Monoclinic Bi3AsS3Te3 from first principles

This crystal was derived from Bi3SbS3Te3 (Pm; itself made from Bi2Te3 by substitution) by replacing Sb by As.

How was it computed?
r2SCAN+rVV10: meta-GGA DFT (VASP), gave the structure
HSE06: hybrid DFT (VASP), at the r2SCAN+rVV10 geometry
rev-vdW-DF2: plane-wave DFT (VASP), relaxed for itself

Computing times, on virtual CPUs of a shared AMD EPYC server
Method | k-points | One run
r2SCAN+rVV10 (VASP) | 4×7×3 | not given
rev-vdW-DF2 (VASP) | 4×7×3 | not given
GLLB-SC (GPAW) | 4×7×3 | 3.1 min on 2 CPUs
HSE06 (VASP) | 2×4×2 | not given
One run is the wall time to compute the 10-atom cell from scratch, at fixed geometry with those k-points, plus any analysis of its bands, orbitals and charges, which differs between methods.

A machine-learned potential finds that this structure, once disturbed, distorts and gains at least 11 meV per atom. Spin-orbit coupling is left out of the properties listed below, though the crystal holds Bi and Te. The formation energy's elemental references include the S8 molecule.

Where are the atoms?
The crystal is monoclinic, Pm (No. 6), with a = 7.133 Å, b = 4.092 Å, c = 10.306 Å, β = 104.2°. Its sites are S 1a (0.998, 0, 0.0031), 1b (0.303, 1/2, 0.3041), 1b (0.504, 1/2, 0.0210); As 1a (0.405, 0, 0.1879); Te 1a (0.765, 0, 0.3537), 1a (0.209, 0, 0.6393), 1b (0.699, 1/2, 0.6516); Bi 1a (0.605, 0, 0.8407), 1b (0.104, 1/2, 0.8219), 1b (0.908, 1/2, 0.1766).

What does the calculation predict?
Property | r2SCAN+rVV10 | HSE06 | rev-vdW-DF2
Band gap (eV) | 0.48 | 0.70 | 0.25
Formation energy (eV/atom) | −0.251 | n/a | −0.256
Volume per atom (Å³) | 29.16 | n/a | 28.85
Harmonic-mean electron mass (m_e) | 0.330 | n/a | n/a
Harmonic-mean hole mass (m_e) | 0.24 | n/a | n/a

In r2SCAN+rVV10 the gap is indirect; the valence edge is mainly Te p and S p.